Relaxed structures: FeNbO4

In FeNbO4, one Fe atom in 6 was replaced by Mg, Co or Ni. All runs used one cell of 36 atoms, in which the atoms and the lattice relaxed.

FeNbO4 (F222), spin-polarized, relaxed in PBEsol (VASP):
{"group": "F222", "cell": {"a": 5.416, "b": 5.418, "c": 9.91}, "sites": [["Fe", "4a", 0, 0, 0], ["Nb", "4c", 0.25, 0.25, 0.25], ["O", "8g", 0, 0, 0.212], ["O", "8h", 0.25, 0.25, 0.0479]]}

Mg substituting for Fe in FeNbO4 (F222), 1 in 6, spin-polarized, relaxed in PBEsol (VASP):
36
Lattice="-0.0001 7.6554 0 5.7431 1.9138 -4.9653 -5.7431 -1.9138 -4.9653" pbc="T T T"
Mg 0 0 -9.892
O 0 0 -7.792
O 0 3.828 -7.795
Nb -1.922 0 -7.509
Nb 1.922 7.656 -7.509
Nb -1.902 3.834 -7.41
Nb 1.902 3.822 -7.41
O -1.961 1.906 -7.074
O 1.895 1.903 -7.053
O 1.961 5.749 -7.074
O -1.895 5.753 -7.053
O -1.93 0.007 -5.432
O -1.901 3.821 -5.445
O 1.901 3.835 -5.445
O 1.93 7.648 -5.432
Fe -1.937 1.872 -4.984
Fe 1.857 1.869 -4.97
Fe -1.857 5.786 -4.97
Fe 1.937 5.783 -4.984
O -3.913 1.902 -4.508
O -0.027 1.889 -4.493
O 3.756 1.918 -4.454
O -3.756 5.737 -4.454
O 0.027 5.766 -4.493
O 3.913 5.754 -4.508
O -1.954 1.868 -2.916
O 1.954 5.787 -2.916
O 1.863 1.862 -2.819
O -1.863 5.794 -2.819
Nb -0.021 1.9 -2.476
Nb 0.021 5.755 -2.476
O 0 3.828 -2.224
O 0 0 -2.013
O -0.037 2.05 -0.472
O 0.037 5.606 -0.472
Fe 0 3.828 -0.037

Co substituting for Fe in FeNbO4 (F222), 1 in 6, spin-polarized, relaxed in PBEsol (VASP):
36
Lattice="0.0011 7.6664 0 5.7357 1.9174 -4.9332 -5.7357 -1.9174 -4.9332" pbc="T T T"
O 0 0 -7.809
O 0.001 3.833 -7.775
Nb -1.907 -0.002 -7.415
Nb -1.91 3.834 -7.395
Nb 1.911 3.832 -7.395
Nb 1.908 7.668 -7.415
O -1.917 1.915 -7.028
O 1.904 1.916 -7.027
O -1.903 5.751 -7.027
O 1.918 5.752 -7.028
O -1.905 -0.002 -5.409
O -1.904 3.834 -5.399
O 1.905 3.832 -5.399
O 1.906 7.668 -5.409
Fe -1.907 1.911 -4.936
Fe 1.911 1.911 -4.93
Fe -1.91 5.755 -4.93
Fe 1.908 5.756 -4.936
O -3.824 1.916 -4.467
O 0.005 1.908 -4.458
O 3.816 1.919 -4.48
O -3.815 5.748 -4.48
O 3.825 5.75 -4.467
O -0.004 5.759 -4.458
O -1.909 1.902 -2.84
O 1.912 1.902 -2.843
O -1.911 5.764 -2.843
O 1.91 5.765 -2.84
Nb 0 1.913 -2.445
Nb 0.001 5.753 -2.445
O 0.001 3.833 -2.108
O 0 0 -2.034
O 0.002 1.954 -0.454
O -0.001 5.713 -0.454
Co 0 0 -0.009
Fe 0.001 3.833 -0.009

Ni substituting for Fe in FeNbO4 (F222), 1 in 6, spin-polarized, relaxed in PBEsol (VASP):
36
Lattice="0.0004 7.6399 0 5.7466 1.9103 -4.9251 -5.7466 -1.9103 -4.9251" pbc="T T T"
Ni 0 0 -9.824
O 0 0 -7.838
O 0 3.82 -7.769
Nb -1.918 -0.002 -7.449
Nb -1.91 3.821 -7.384
Nb 1.91 3.818 -7.384
Nb 1.918 7.642 -7.449
O -1.924 1.903 -7.025
O 1.886 1.904 -7.029
O -1.886 5.736 -7.029
O 1.924 5.737 -7.025
O -1.887 -0.004 -5.41
O -1.884 3.824 -5.394
O 1.885 3.816 -5.394
O 1.887 7.644 -5.41
Fe -1.914 1.889 -4.931
Fe 1.881 1.889 -4.933
Fe -1.881 5.751 -4.933
Fe 1.915 5.751 -4.931
O -3.841 1.905 -4.471
O 3.762 1.909 -4.488
O -3.762 5.731 -4.488
O 3.841 5.735 -4.471
O -0.002 1.894 -4.434
O 0.003 5.745 -4.434
O -1.92 1.884 -2.835
O 1.896 1.883 -2.806
O -1.896 5.757 -2.806
O 1.92 5.756 -2.835
Nb -0.007 1.897 -2.424
Nb 0.008 5.743 -2.424
O 0 3.82 -2.091
O 0 0 -1.975
O -0.013 1.98 -0.419
O 0.013 5.66 -0.419
Fe 0 3.82 -0.016
